Monoclinic InGaY4N6 from first principles

This crystal was derived from InGaAl4N6 (Cm; itself made from AlN by substitution) by replacing Al by Y.

Method
Our DFT code relaxed the cell in r2SCAN, with our DFT code's soft PAW datasets, plane waves to 500 eV, Gaussian smearing of 0.02 eV. That geometry also served for the hybrid HSE06 (our DFT code). A copy was also relaxed with PBEsol (our DFT code).

Computing times, on virtual CPUs of a shared AMD EPYC server
Method | k-points | One run
r2SCAN (our DFT code) | 7×7×3 | 96 s on 1 CPU
PBEsol (our DFT code) | 7×7×3 | 73 s on 1 CPU
mBJ (VASP) | 7×7×3 | not given
HSE06 (our DFT code) | 4×4×2 | 95 s on 1 CPU
HSEsol+SOC (our DFT code) | 4×4×2 | 2.9 min on 4 CPUs
One run is the wall time to compute the 12-atom cell from scratch, at fixed geometry with those k-points, plus any analysis of its bands, orbitals and charges, which differs between methods.

The cell's proportions changed by 28% as it relaxed.

Properties
Property | Method and value
Band gap (eV) | r2SCAN gives 1.46, HSE06 gives 2.06, PBEsol gives 1.07
Formation energy (eV/atom) | r2SCAN gives −1.238, PBEsol gives −1.120
Volume per atom (Å³) | r2SCAN gives 15.87, PBEsol gives 15.58
Mean static permittivity | r2SCAN gives 22.2
Bulk modulus (GPa) | PBEsol gives 132
Harmonic-mean electron mass (m_e) | r2SCAN gives 0.270, PBEsol gives 0.246

In r2SCAN the gap is direct; the valence edge is mainly N p.

Stability
At 0 K, r2SCAN finds no imaginary vibration at the zone centre.

Structure
The crystal is monoclinic, Cm (No. 8), with a = 11.931 Å, b = 3.800 Å, c = 8.404 Å, β = 92.1°. Its sites are N 2a (0.8676, 0, 0.798), 2a (0.2534, 0, 0.079), 2a (0.5507, 0, 0.149), 2a (0.9033, 0, 0.424), 2a (0.1848, 0, 0.446), 2a (0.5872, 0, 0.750); Y 2a (0.4290, 0, 0.916), 2a (0.3816, 0, 0.296), 2a (0.0291, 0, 0.623), 2a (0.7500, 0, 0.569); Ga 2a (0.1208, 0, 0.229); In 2a (0.7027, 0, 0.960).